Relaxed structures: Ga5N2As3

In Ga5N2As3 at 3 GPa, every Ga atom was replaced by B, Al or In. Each began in the structure of Ga5N2As3, and the atoms and the lattice relaxed at 3 GPa within its symmetry.

Ga5N2As3 (R3m), at 3 GPa, relaxed in r2SCAN+SOC:
{"group": "R3m", "cell": {"a": 3.654, "c": 45.116}, "sites": [["As", "3a", 0, 0, 0.0574], ["As", "3a", 0, 0, 0.2413], ["As", "3a", 0, 0, 0.6493], ["Ga", "3a", 0, 0, 0.0047], ["Ga", "3a", 0, 0, 0.1877], ["Ga", "3a", 0, 0, 0.4133], ["Ga", "3a", 0, 0, 0.5963], ["Ga", "3a", 0, 0, 0.8007], ["N", "3a", 0, 0, 0.456], ["N", "3a", 0, 0, 0.8433]]}

Ga5N2As3 (R3m), at 3 GPa, relaxed in HSE03:
{"group": "R3m", "cell": {"a": 3.659, "c": 45.292}, "sites": [["As", "3a", 0, 0, 0.0575], ["As", "3a", 0, 0, 0.2412], ["As", "3a", 0, 0, 0.6493], ["Ga", "3a", 0, 0, 0.0047], ["Ga", "3a", 0, 0, 0.1876], ["Ga", "3a", 0, 0, 0.4135], ["Ga", "3a", 0, 0, 0.5962], ["Ga", "3a", 0, 0, 0.8007], ["N", "3a", 0, 0, 0.4561], ["N", "3a", 0, 0, 0.8432]]}

B5N2As3 (R3m), at 3 GPa, relaxed in r2SCAN:
{"group": "R3m", "cell": {"a": 3.103, "c": 37.479}, "sites": [["As", "3a", 0, 0, 0.3496], ["As", "3a", 0, 0, 0.7575], ["As", "3a", 0, 0, 0.9419], ["B", "3a", 0, 0, 0.1984], ["B", "3a", 0, 0, 0.4039], ["B", "3a", 0, 0, 0.587], ["B", "3a", 0, 0, 0.8119], ["B", "3a", 0, 0, 0.996], ["N", "3a", 0, 0, 0.1583], ["N", "3a", 0, 0, 0.5455]]}

B5N2As3 (R3m), at 3 GPa, relaxed in PBEsol:
{"group": "R3m", "cell": {"a": 3.084, "c": 37.476}, "sites": [["As", "3a", 0, 0, 0.3498], ["As", "3a", 0, 0, 0.7578], ["As", "3a", 0, 0, 0.9419], ["B", "3a", 0, 0, 0.1985], ["B", "3a", 0, 0, 0.4039], ["B", "3a", 0, 0, 0.5866], ["B", "3a", 0, 0, 0.8122], ["B", "3a", 0, 0, 0.9957], ["N", "3a", 0, 0, 0.1582], ["N", "3a", 0, 0, 0.5453]]}

B5N2As3 (R3m), at 3 GPa, relaxed in HSE06:
{"group": "R3m", "cell": {"a": 3.087, "c": 37.416}, "sites": [["As", "3a", 0, 0, 0.3496], ["As", "3a", 0, 0, 0.7576], ["As", "3a", 0, 0, 0.9418], ["B", "3a", 0, 0, 0.1986], ["B", "3a", 0, 0, 0.4039], ["B", "3a", 0, 0, 0.5868], ["B", "3a", 0, 0, 0.8121], ["B", "3a", 0, 0, 0.9958], ["N", "3a", 0, 0, 0.1583], ["N", "3a", 0, 0, 0.5454]]}

B5N2As3 (R3m), at 3 GPa, relaxed in HSE03:
{"group": "R3m", "cell": {"a": 3.089, "c": 37.434}, "sites": [["As", "3a", 0, 0, 0.3496], ["As", "3a", 0, 0, 0.7576], ["As", "3a", 0, 0, 0.9418], ["B", "3a", 0, 0, 0.1986], ["B", "3a", 0, 0, 0.4039], ["B", "3a", 0, 0, 0.5868], ["B", "3a", 0, 0, 0.8121], ["B", "3a", 0, 0, 0.9958], ["N", "3a", 0, 0, 0.1583], ["N", "3a", 0, 0, 0.5454]]}

Al5N2As3 (R3m), at 3 GPa, relaxed in r2SCAN (doubtful: two programs disagree under PBEsol):
{"group": "R3m", "cell": {"a": 3.608, "c": 45.019}, "sites": [["Al", "3a", 0, 0, 0.0052], ["Al", "3a", 0, 0, 0.1867], ["Al", "3a", 0, 0, 0.4149], ["Al", "3a", 0, 0, 0.5959], ["Al", "3a", 0, 0, 0.801], ["As", "3a", 0, 0, 0.0584], ["As", "3a", 0, 0, 0.2399], ["As", "3a", 0, 0, 0.6491], ["N", "3a", 0, 0, 0.4566], ["N", "3a", 0, 0, 0.8423]]}

Al5N2As3 (R3m), at 3 GPa, relaxed in PBEsol (doubtful: two programs disagree under PBEsol):
{"group": "R3m", "cell": {"a": 3.585, "c": 45.299}, "sites": [["Al", "3a", 0, 0, 0.0057], ["Al", "3a", 0, 0, 0.186], ["Al", "3a", 0, 0, 0.4157], ["Al", "3a", 0, 0, 0.5959], ["Al", "3a", 0, 0, 0.801], ["As", "3a", 0, 0, 0.0584], ["As", "3a", 0, 0, 0.2392], ["As", "3a", 0, 0, 0.6488], ["N", "3a", 0, 0, 0.4571], ["N", "3a", 0, 0, 0.8423]]}

Al5N2As3 (R3m), at 3 GPa, relaxed in HSE06:
{"group": "R3m", "cell": {"a": 3.602, "c": 45.076}, "sites": [["Al", "3a", 0, 0, 0.0053], ["Al", "3a", 0, 0, 0.1866], ["Al", "3a", 0, 0, 0.4151], ["Al", "3a", 0, 0, 0.5959], ["Al", "3a", 0, 0, 0.8009], ["As", "3a", 0, 0, 0.0585], ["As", "3a", 0, 0, 0.2397], ["As", "3a", 0, 0, 0.6491], ["N", "3a", 0, 0, 0.4567], ["N", "3a", 0, 0, 0.8422]]}

Al5N2As3 (R3m), at 3 GPa, relaxed in HSE03:
{"group": "R3m", "cell": {"a": 3.604, "c": 45.109}, "sites": [["Al", "3a", 0, 0, 0.199], ["Al", "3a", 0, 0, 0.4041], ["Al", "3a", 0, 0, 0.5848], ["Al", "3a", 0, 0, 0.8135], ["Al", "3a", 0, 0, 0.9947], ["As", "3a", 0, 0, 0.3509], ["As", "3a", 0, 0, 0.7603], ["As", "3a", 0, 0, 0.9415], ["N", "3a", 0, 0, 0.1578], ["N", "3a", 0, 0, 0.5433]]}

In5N2As3 (R3m), at 3 GPa, relaxed in r2SCAN:
{"group": "R3m", "cell": {"a": 3.934, "c": 49.247}, "sites": [["As", "3a", 0, 0, 0.3511], ["As", "3a", 0, 0, 0.7592], ["As", "3a", 0, 0, 0.9431], ["In", "3a", 0, 0, 0.1995], ["In", "3a", 0, 0, 0.4035], ["In", "3a", 0, 0, 0.5869], ["In", "3a", 0, 0, 0.8123], ["In", "3a", 0, 0, 0.9951], ["N", "3a", 0, 0, 0.156], ["N", "3a", 0, 0, 0.5433]]}

In5N2As3 (R3m), at 3 GPa, relaxed in PBEsol:
{"group": "R3m", "cell": {"a": 3.907, "c": 49.266}, "sites": [["As", "3a", 0, 0, 0.3513], ["As", "3a", 0, 0, 0.7595], ["As", "3a", 0, 0, 0.9432], ["In", "3a", 0, 0, 0.1995], ["In", "3a", 0, 0, 0.4034], ["In", "3a", 0, 0, 0.5865], ["In", "3a", 0, 0, 0.8125], ["In", "3a", 0, 0, 0.9949], ["N", "3a", 0, 0, 0.156], ["N", "3a", 0, 0, 0.5432]]}

In5N2As3 (R3m), at 3 GPa, relaxed in r2SCAN+SOC:
{"group": "R3m", "cell": {"a": 3.933, "c": 49.229}, "sites": [["As", "3a", 0, 0, 0.0569], ["As", "3a", 0, 0, 0.2408], ["As", "3a", 0, 0, 0.6489], ["In", "3a", 0, 0, 0.0049], ["In", "3a", 0, 0, 0.1877], ["In", "3a", 0, 0, 0.4131], ["In", "3a", 0, 0, 0.5966], ["In", "3a", 0, 0, 0.8005], ["N", "3a", 0, 0, 0.4567], ["N", "3a", 0, 0, 0.844]]}

In5N2As3 (R3m), at 3 GPa, relaxed in HSE06:
{"group": "R3m", "cell": {"a": 3.928, "c": 49.234}, "sites": [["As", "3a", 0, 0, 0.0569], ["As", "3a", 0, 0, 0.2408], ["As", "3a", 0, 0, 0.6489], ["In", "3a", 0, 0, 0.0049], ["In", "3a", 0, 0, 0.1878], ["In", "3a", 0, 0, 0.4131], ["In", "3a", 0, 0, 0.5966], ["In", "3a", 0, 0, 0.8005], ["N", "3a", 0, 0, 0.4566], ["N", "3a", 0, 0, 0.8439]]}

In5N2As3 (R3m), at 3 GPa, relaxed in HSE03:
{"group": "R3m", "cell": {"a": 3.931, "c": 49.306}, "sites": [["As", "3a", 0, 0, 0.0569], ["As", "3a", 0, 0, 0.2408], ["As", "3a", 0, 0, 0.6489], ["In", "3a", 0, 0, 0.0049], ["In", "3a", 0, 0, 0.1878], ["In", "3a", 0, 0, 0.4132], ["In", "3a", 0, 0, 0.5966], ["In", "3a", 0, 0, 0.8005], ["N", "3a", 0, 0, 0.4566], ["N", "3a", 0, 0, 0.8439]]}
